Relaxed structures: H4FeO2Cl2

One point defect at a time was put into H4FeO2Cl2: H vacancy; Cl vacancy; Fe vacancy. The perfect cell has 36 atoms. Its lattice was held, and the atoms relaxed.

H4FeO2Cl2 (C2/m), spin-polarized, relaxed in PBE (Quantum ESPRESSO) (doubtful):
{"group": "C2/m", "cell": {"a": 8.361, "b": 8.474, "c": 3.574, "beta": 106.56}, "sites": [["Cl", "4i", 0.2201, 0, 0.6423], ["Fe", "2a", 0, 0, 0], ["H", "8j", 0.095, 0.3141, 0.1332], ["O", "4g", 0, 0.2445, 0]]}

A neutral H vacancy in H4FeO2Cl2 (C2/m), 36-atom cell, spin-polarized, relaxed in PBE (Quantum ESPRESSO):
35
Lattice="-8.358 0 0.21 2.3147 -4.237 6.7957 2.3147 4.237 6.7957" pbc="T T T"
Fe -0.06 0.002 0.119
Cl -2.245 0.008 1.334
Cl -7.13 0.091 2.361
H -5.697 1.652 3.09
O -0.859 -2.046 3.413
Fe -0.86 0.033 3.351
O -0.906 2.098 3.447
H -4.39 -1.75 3.962
H -4.363 1.676 3.967
Cl -3.001 0.029 4.748
Cl 0.28 0.015 5.587
H 1.599 -1.61 6.276
H 1.594 1.593 6.415
H -2.578 -2.672 6.471
H -2.613 2.622 6.549
O 2.198 -2.179 6.832
O -1.892 -2.082 6.888
Fe -1.899 -0.015 6.949
O -1.891 2.042 6.922
O 2.215 2.171 6.936
H -1.249 -2.669 7.369
H -5.459 -1.59 7.43
H -5.43 1.588 7.52
H -1.36 2.603 7.545
Cl -4.089 -0.064 8.129
Cl -0.524 -0.026 8.981
H 0.759 -1.547 9.776
H 0.796 1.593 9.77
Fe -2.755 0.127 10.226
O -2.706 1.932 10.244
O -2.687 -1.986 10.264
H 2.15 1.617 10.629
H 2.076 -1.557 10.699
Cl 3.439 -0.037 11.459
Cl -1.619 -0.055 12.58
